Relaxed structures: In5AsSb4

One point defect at a time was put into In5AsSb4: Sb vacancy (site 1 of 2); In-on-Sb antisite (site 1 of 2); Sb vacancy (site 2 of 2). The perfect cell has 30 atoms. Its lattice was held, and the atoms relaxed.

In5AsSb4 (C2/m), relaxed in PBEsol:
{"group": "C2/m", "cell": {"a": 7.24, "b": 4.18, "c": 17.659, "beta": 97.85}, "sites": [["As", "2a", 0, 0, 0], ["In", "2d", 0, 0.5, 0.5], ["In", "4i", 0.0979, 0, 0.2936], ["In", "4i", 0.1958, 0.5, 0.0868], ["Sb", "4i", 0.1019, 0.5, 0.8065], ["Sb", "4i", 0.2006, 0, 0.6026]]}

A neutral Sb vacancy (site 1 of 2) in In5AsSb4 (C2/m), 30-atom cell, relaxed in PBEsol:
29
Lattice="0 7.2396 0 6.2697 -3.6198 0 -2.0899 -1.2066 -17.4931" pbc="T T T"
In 0.008 -0.011 -15.978
In 4.174 0.012 -15.978
In 2.088 3.619 -15.891
Sb 4.194 -2.405 -14.131
Sb 2.086 1.192 -14.102
Sb -0.014 4.83 -14.102
In 2.111 -1.235 -12.352
In -0.01 2.408 -12.353
In 4.166 2.446 -12.352
Sb 0.022 -0.016 -10.543
Sb 4.176 0.027 -10.543
Sb 2.056 3.6 -10.521
In 4.18 -2.413 -8.832
In 2.096 1.194 -8.694
In -0.008 4.838 -8.694
Sb 2.178 -1.259 -6.917
Sb -0.081 2.366 -6.923
Sb 4.178 2.516 -6.917
In 0.108 -0.058 -5.221
In 4.183 0.122 -5.221
In 1.983 3.558 -5.218
Sb 2.098 1.205 -3.37
Sb 0.002 4.834 -3.37
In 1.995 -1.153 -1.46
In 4.179 2.305 -1.46
In 0.097 2.469 -1.46
As 6.178 -3.565 -0.056
As 4.181 -0.107 -0.056
As 2.181 3.673 -0.051

A neutral In-on-Sb antisite (site 1 of 2) in In5AsSb4 (C2/m), 30-atom cell, relaxed in PBEsol:
30
Lattice="0 7.2396 0 6.2697 -3.6198 0 -2.0899 -1.2066 -17.4931" pbc="T T T"
As 0.043 2.438 -17.489
In 0.007 -0.008 -15.961
In 4.177 0.01 -15.961
In 2.092 3.621 -15.918
Sb 4.185 -2.41 -14.123
Sb 2.091 1.203 -14.091
Sb -0.003 4.829 -14.091
In -0.007 2.409 -12.352
In 2.104 -1.226 -12.349
In 4.17 2.435 -12.349
Sb 0.003 -0.003 -10.552
Sb 4.179 0.004 -10.552
Sb 2.074 3.611 -10.531
In 4.173 -2.417 -8.794
In 2.096 1.198 -8.733
In -0.005 4.836 -8.733
Sb -0.039 2.391 -6.964
Sb 2.119 -1.218 -6.939
Sb 4.185 2.444 -6.939
In 0.06 -0.028 -5.203
In 4.186 0.067 -5.203
In 2.016 3.577 -5.221
In 4.175 -2.416 -3.382
Sb 2.092 1.213 -3.388
Sb 0.007 4.825 -3.388
In 2.036 -1.176 -1.478
In 4.179 2.351 -1.478
In 0.066 2.451 -1.467
As 4.174 -0.03 -0.011
As 6.241 3.63 -0.011

A neutral Sb vacancy (site 2 of 2) in In5AsSb4 (C2/m), 30-atom cell, relaxed in PBEsol:
29
Lattice="0 7.2396 0 6.2697 -3.6198 0 -2.0899 -1.2066 -17.4931" pbc="T T T"
In 0.02 -0.063 -16.004
In 4.221 0.008 -15.995
In 2.081 3.624 -15.99
Sb 4.218 -2.421 -14.122
Sb 2.094 1.16 -14.114
Sb 0.012 4.803 -14.025
In 2.23 -1.208 -12.299
In 0.051 2.292 -12.295
In 4.107 2.434 -12.336
Sb 0.022 -0.215 -10.494
Sb 4.375 0.072 -10.475
Sb 2.093 3.61 -10.477
In 4.247 -2.41 -8.818
In 2.1 1.12 -8.841
In -0.837 5.317 -7.971
Sb 0.114 2.424 -7.059
Sb 2.154 -1.3 -7.037
In 4.158 -0.056 -5.217
In 0.036 0.07 -5.221
In 2.028 3.647 -5.103
Sb 4.189 -2.457 -3.47
Sb 2.135 1.21 -3.465
Sb -0.082 4.887 -3.515
In 2.1 -1.236 -1.565
In 0.022 2.418 -1.59
In 4.176 2.411 -1.539
As 4.201 -0.01 -0.054
As 0.001 -0.006 -0.04
As 2.091 3.604 -0.031
